Relaxed structures: NiAl3

A uniaxial stress strained NiAl3 along [100]. Positive strain is tensile. Indices refer to the conventional cell of the ordered crystal (C2/m). On the cubic axes of the simpler crystal in which Al and Ni aren't told apart, [100] is of the type <332>. The atoms and the rest of the lattice relaxed, so that the only stress is the imposed one.

NiAl3 (C2/m), relaxed in r2SCAN (our DFT code):
{"group": "C2/m", "cell": {"a": 8.89, "b": 2.771, "c": 4.604, "beta": 102.34}, "sites": [["Al", "2b", 0, 0.5, 0], ["Al", "4i", 0.2346, 0.5, 0.7365], ["Ni", "2c", 0, 0, 0.5]]}

NiAl3 (C2/m), relaxed in PBEsol (our DFT code):
{"group": "C2/m", "cell": {"a": 8.911, "b": 2.777, "c": 4.607, "beta": 102.57}, "sites": [["Al", "2b", 0, 0.5, 0], ["Al", "4i", 0.2333, 0.5, 0.7354], ["Ni", "2c", 0, 0, 0.5]]}

NiAl3 (C2/m), relaxed in vdW-DF2 (VASP) (doubtful: it relaxed to a cell whose proportions differ from the given one's by over 8%):
{"group": "C2/m", "cell": {"a": 8.62, "b": 2.992, "c": 4.711, "beta": 100.53}, "sites": [["Al", "2b", 0, 0.5, 0], ["Al", "4i", 0.2408, 0.5, 0.7345], ["Ni", "2c", 0, 0, 0.5]]}

NiAl3 (C2/m), relaxed in HSE06 (our DFT code) (doubtful: it relaxed to a cell whose proportions differ from the given one's by over 8%):
{"group": "C2/m", "cell": {"a": 8.506, "b": 2.925, "c": 4.626, "beta": 101.23}, "sites": [["Al", "2b", 0, 0.5, 0], ["Al", "4i", 0.2389, 0.5, 0.7331], ["Ni", "2c", 0, 0, 0.5]]}

NiAl3 (C2/m), -1% uniaxial strain along [100], relaxed in r2SCAN (our DFT code):
{"group": "C2/m", "cell": {"a": 8.799, "b": 2.787, "c": 4.61, "beta": 101.9}, "sites": [["Al", "2b", 0, 0.5, 0], ["Al", "4i", 0.236, 0.5, 0.7365], ["Ni", "2c", 0, 0, 0.5]]}

NiAl3 (C2/m), -1% uniaxial strain along [100], relaxed in PBEsol (our DFT code):
{"group": "C2/m", "cell": {"a": 8.822, "b": 2.794, "c": 4.613, "beta": 102.18}, "sites": [["Al", "2b", 0, 0.5, 0], ["Al", "4i", 0.2347, 0.5, 0.7354], ["Ni", "2c", 0, 0, 0.5]]}

NiAl3 (C2/m), -1% uniaxial strain along [100], relaxed in HSE06 (our DFT code) (doubtful: it relaxed to a cell whose proportions differ from the given one's by over 8%):
{"group": "C2/m", "cell": {"a": 8.419, "b": 2.935, "c": 4.636, "beta": 100.93}, "sites": [["Al", "2b", 0, 0.5, 0], ["Al", "4i", 0.2395, 0.5, 0.7325], ["Ni", "2c", 0, 0, 0.5]]}

NiAl3 (C2/m), +1% uniaxial strain along [100], relaxed in r2SCAN (our DFT code):
{"group": "C2/m", "cell": {"a": 8.976, "b": 2.76, "c": 4.593, "beta": 102.72}, "sites": [["Al", "2b", 0, 0.5, 0], ["Al", "4i", 0.2333, 0.5, 0.7363], ["Ni", "2c", 0, 0, 0.5]]}

NiAl3 (C2/m), +1% uniaxial strain along [100], relaxed in PBEsol (our DFT code):
{"group": "C2/m", "cell": {"a": 9.001, "b": 2.764, "c": 4.597, "beta": 102.92}, "sites": [["Al", "2b", 0, 0.5, 0], ["Al", "4i", 0.2318, 0.5, 0.7352], ["Ni", "2c", 0, 0, 0.5]]}

NiAl3 (C2/m), +1% uniaxial strain along [100], relaxed in HSE06 (our DFT code) (doubtful: it relaxed to a cell whose proportions differ from the given one's by over 8%):
{"group": "C2/m", "cell": {"a": 8.589, "b": 2.908, "c": 4.629, "beta": 101.74}, "sites": [["Al", "2b", 0, 0.5, 0], ["Al", "4i", 0.2379, 0.5, 0.7333], ["Ni", "2c", 0, 0, 0.5]]}

NiAl3 (C2/m), +2% uniaxial strain along [100], relaxed in r2SCAN (our DFT code):
{"group": "C2/m", "cell": {"a": 9.065, "b": 2.748, "c": 4.585, "beta": 103.2}, "sites": [["Al", "2b", 0, 0.5, 0], ["Al", "4i", 0.2318, 0.5, 0.7361], ["Ni", "2c", 0, 0, 0.5]]}

NiAl3 (C2/m), +2% uniaxial strain along [100], relaxed in PBEsol (our DFT code):
{"group": "C2/m", "cell": {"a": 9.09, "b": 2.75, "c": 4.59, "beta": 103.37}, "sites": [["Al", "2b", 0, 0.5, 0], ["Al", "4i", 0.2303, 0.5, 0.735], ["Ni", "2c", 0, 0, 0.5]]}

NiAl3 (C2/m), +2% uniaxial strain along [100], relaxed in vdW-DF2 (VASP) (doubtful: it relaxed to a cell whose proportions differ from the given one's by over 8%):
{"group": "C2/m", "cell": {"a": 8.789, "b": 2.939, "c": 4.702, "beta": 100.86}, "sites": [["Al", "2b", 0, 0.5, 0], ["Al", "4i", 0.2394, 0.5, 0.7359], ["Ni", "2c", 0, 0, 0.5]]}

NiAl3 (C2/m), +2% uniaxial strain along [100], relaxed in HSE06 (our DFT code) (doubtful: it relaxed to a cell whose proportions differ from the given one's by over 8%):
{"group": "C2/m", "cell": {"a": 8.674, "b": 2.873, "c": 4.651, "beta": 102.49}, "sites": [["Al", "2b", 0, 0.5, 0], ["Al", "4i", 0.2363, 0.5, 0.7331], ["Ni", "2c", 0, 0, 0.5]]}

NiAl3 (C2/m), +2% uniaxial strain along [100], relaxed in LDA (CP2K):
{"group": "C2/m", "cell": {"a": 8.858, "b": 2.719, "c": 4.542, "beta": 102.93}, "sites": [["Al", "2b", 0, 0.5, 0], ["Al", "4i", 0.2323, 0.5, 0.7355], ["Ni", "2c", 0, 0, 0.5]]}

NiAl3 (C2/m), +2% uniaxial strain along [100], other dimensions held, relaxed in r2SCAN (our DFT code):
{"group": "C2/m", "cell": {"a": 9.065, "b": 2.772, "c": 4.608, "beta": 102.56}, "sites": [["Al", "2b", 0, 0.5, 0], ["Al", "4i", 0.2324, 0.5, 0.736], ["Ni", "2c", 0, 0, 0.5]]}

NiAl3 (C2/m), +2% uniaxial strain along [100], other dimensions held, relaxed in PBEsol (our DFT code):
{"group": "C2/m", "cell": {"a": 9.09, "b": 2.777, "c": 4.611, "beta": 102.82}, "sites": [["Al", "2b", 0, 0.5, 0], ["Al", "4i", 0.2308, 0.5, 0.7347], ["Ni", "2c", 0, 0, 0.5]]}

NiAl3 (C2/m), +2% uniaxial strain along [100], other dimensions held, relaxed in HSE06 (our DFT code) (doubtful: it relaxed to a cell whose proportions differ from the given one's by over 8%):
{"group": "C2/m", "cell": {"a": 8.674, "b": 2.926, "c": 4.628, "beta": 101.43}, "sites": [["Al", "2b", 0, 0.5, 0], ["Al", "4i", 0.2378, 0.5, 0.7337], ["Ni", "2c", 0, 0, 0.5]]}
